Computed properties of KLaZrSnO6 (I4/mmm)

KLaZrSnO6 was derived from KScTi2O6 (P4/mmm; itself made from BaTiO3 by substitution) by replacing Sc by La, then replacing Ti by Sn, then replacing 50% of the Sn by Zr in an ordered pattern.

Method
The geometry is from PBE (our DFT code, 420 eV cutoff) under symmetry constraints. Single-point runs followed with the hybrid PBE0+D3(BJ)-ATM (our DFT code).

Computing times, on virtual CPUs of a shared Intel Xeon (Granite Rapids) server
Method | k-points | One run
PBE (our DFT code) | 4×4×4 | 72 s on 1 CPU
r2SCAN+D3(BJ)-ATM (our DFT code) | 4×4×4 | 46 s on 1 CPU
PBE0+D3(BJ)-ATM (our DFT code) | 2×2×2 | 2.8 min on 1 CPU
One run is the wall time to compute the 20-atom cell from scratch, at fixed geometry with those k-points, plus any analysis of its bands, orbitals and charges, which differs between methods.

A machine-learned potential finds that this structure, once disturbed, distorts and gains at least 19 meV per atom.

Structure
The crystal is tetragonal (I4/mmm). Its primitive cell in extended XYZ format, in Å:
20
Lattice="0 0 5.8267 0 -5.8267 0 8.2903 2.9133 -2.9133" pbc="T T T"
O 0.02 0 0
O 8.27 0 0
O 2.334 -4.374 4.374
O 2.334 -1.453 1.453
O 2.334 -1.453 4.374
O 2.334 -4.374 1.453
O 4.145 -2.913 2.913
O 4.145 0 0
O 5.956 1.453 -1.453
O 5.956 -1.453 1.453
O 5.956 -1.453 -1.453
O 5.956 1.453 1.453
K 0 0 2.913
K 0 -2.913 0
La 4.145 -2.913 0
La 4.145 0 2.913
Zr 2.029 -2.913 2.913
Zr 6.262 -2.913 2.913
Sn 2.068 0 0
Sn 6.222 0 0

Properties
Property | Method and value
Band gap (eV) | PBE gives 3.67, PBE0+D3(BJ)-ATM gives 6.27
Formation energy (eV/atom) | PBE gives −2.646
Volume per atom (Å³) | PBE gives 14.07
Bulk modulus (GPa) | PBE gives 151

In PBE the gap is indirect; the valence edge is mainly O p; the conduction edge is mainly La f. AM05 in the program VASP has no result, as it failed a test of convergence.

Stability
At 0 K, PBE finds it unstable, with imaginary vibration at the zone centre (down to 139i cm⁻¹).